Relaxed structures: GaAl5As6

In GaAl5As6, one As atom in 18 (site 1 of 6) was replaced by S or Ge. All runs used one cell of 36 atoms, in which the atoms and the lattice relaxed.

S substituting for As (site 1 of 6) in GaAl5As6 (Cm), 1 in 18, relaxed in r2SCAN (VASP):
36
Lattice="-2.5524 0 9.2132 7.4249 -6.0046 0.0255 7.4249 6.0046 0.0255" pbc="T T T"
S 12.071 -2.002 0.207
As 4.71 0.021 0.159
As 12.134 1.98 0.185
As 8.707 -3.994 0.67
As 8.707 -0.009 0.67
As 8.695 4.003 0.706
Al 8.505 -2.002 2.079
Al 1.093 0.007 2.056
Al 8.518 1.994 2.081
Al 5.057 -3.999 2.588
Al 5.057 -0.004 2.588
Al 5.064 4.003 2.56
As 6.332 -2.002 3.228
As 13.751 -0.002 3.23
As 6.326 2.003 3.205
As 10.32 -2.002 3.731
As 2.881 -0.005 3.732
As 10.306 2.007 3.757
Al 2.685 -2.002 5.145
Al 10.129 0 5.149
Al 2.704 2.001 5.124
Al -0.749 0.006 5.633
Al 6.675 -2.002 5.659
Al 6.676 1.996 5.658
As 7.962 -3.985 6.317
As 7.962 -0.018 6.317
As 7.931 4.003 6.317
As 4.496 -2.002 6.798
As 11.911 0.026 6.816
As 4.486 1.976 6.79
Ga 4.338 -3.994 8.215
Ga 4.338 -0.009 8.215
Ga 4.411 4.003 8.173
Al 0.885 -2.002 8.721
Al 8.325 -0.019 8.741
Al 0.901 2.02 8.716

S substituting for As (site 1 of 6) in GaAl5As6 (Cm), 1 in 18, relaxed in PBE (VASP):
36
Lattice="-2.6002 0 9.3038 7.5053 -6.0846 0.0095 7.5053 6.0846 0.0095" pbc="T T T"
S 12.195 -2.028 0.186
As 4.754 0.021 0.154
As 12.26 2.007 0.163
As 8.801 -4.044 0.663
As 8.801 -0.013 0.663
As 8.794 4.056 0.696
Al 8.587 -2.028 2.083
Al 1.099 0.009 2.067
Al 8.605 2.019 2.076
Al 5.102 -4.052 2.607
Al 5.102 -0.004 2.607
Al 5.105 4.056 2.572
As 6.39 -2.028 3.244
As 13.893 -0.001 3.225
As 6.388 2.03 3.215
As 10.421 -2.028 3.749
As 2.901 -0.005 3.76
As 10.406 2.034 3.77
Al 2.701 -2.028 5.182
Al 10.23 0.002 5.171
Al 2.725 2.027 5.162
Al 6.738 -2.028 5.699
Al -0.762 0.009 5.685
Al 6.743 2.019 5.694
As 8.039 -4.035 6.358
As 8.039 -0.021 6.358
As 8.005 4.056 6.355
As 4.535 -2.028 6.845
As 12.037 0.036 6.848
As 4.532 1.992 6.838
Ga 4.446 4.056 8.226
Ga 4.362 -4.042 8.28
Ga 4.362 -0.015 8.28
Al 0.873 -2.028 8.802
Al 8.393 -0.023 8.814
Al 0.888 2.052 8.804

Ge substituting for As (site 1 of 6) in GaAl5As6 (Cm), 1 in 18, relaxed in r2SCAN (VASP):
36
Lattice="-2.5878 0 9.2249 7.4577 -5.9959 0.0061 7.4577 5.9959 0.0061" pbc="T T T"
As 4.724 0.003 0.135
As 12.182 1.995 0.141
Ge 12.179 -1.999 0.163
As 8.716 -4.007 0.642
As 8.716 0.01 0.642
As 8.739 3.997 0.629
Al 8.541 -1.999 2.056
Al 1.075 -0.011 2.05
Al 8.532 2.01 2.056
Al 5.087 -4.004 2.569
Al 5.087 0.006 2.569
Al 5.072 3.997 2.566
As 6.356 -1.999 3.208
As 13.818 -0.004 3.227
As 6.36 2.003 3.221
As 10.345 -1.999 3.737
As 2.897 0.003 3.712
As 10.355 1.995 3.718
Al 2.707 -1.999 5.125
Al 10.159 0 5.146
Al 2.701 1.998 5.14
Al 6.709 -1.999 5.644
Al -0.75 0.002 5.637
Al 6.708 1.997 5.643
As 7.973 -4.004 6.286
As 7.973 0.007 6.286
As 7.983 3.997 6.286
As 4.519 -1.999 6.792
As 11.987 -0.01 6.793
As 4.529 2.009 6.787
Ga 4.316 -4.009 8.209
Ga 4.316 0.012 8.209
Ga 4.264 3.997 8.247
Al 0.872 -1.999 8.71
Al 8.316 -0.021 8.718
Al 0.858 2.02 8.712

Ge substituting for As (site 1 of 6) in GaAl5As6 (Cm), 1 in 18, relaxed in PBE (VASP):
36
Lattice="-2.6069 0 9.3217 7.5303 -6.0589 0.0111 7.5303 6.0589 0.0111" pbc="T T T"
As 4.763 0.004 0.143
Ge 12.287 -2.02 0.18
As 12.293 2.016 0.154
As 8.824 4.039 0.645
As 8.803 -4.049 0.658
As 8.803 0.01 0.658
Al 8.631 -2.02 2.084
Al 1.09 -0.011 2.075
Al 8.621 2.031 2.086
Al 5.139 -4.046 2.6
Al 5.139 0.006 2.6
Al 5.125 4.039 2.598
As 6.422 -2.02 3.245
As 13.955 -0.004 3.27
As 6.424 2.024 3.258
As 10.449 -2.02 3.786
As 2.928 0.004 3.755
As 10.458 2.016 3.766
Al 2.737 -2.02 5.18
Al 10.263 0.001 5.207
Al 2.733 2.019 5.196
Al 6.782 -2.02 5.704
Al -0.751 0.003 5.693
Al 6.779 2.017 5.704
As 8.055 -4.046 6.359
As 8.055 0.007 6.359
As 8.064 4.039 6.359
As 4.569 -2.02 6.86
As 12.109 -0.011 6.869
As 4.578 2.031 6.858
Ga 4.361 -4.05 8.3
Ga 4.361 0.01 8.3
Ga 4.307 4.039 8.342
Al 0.885 -2.02 8.804
Al 8.402 -0.022 8.815
Al 0.871 2.042 8.804
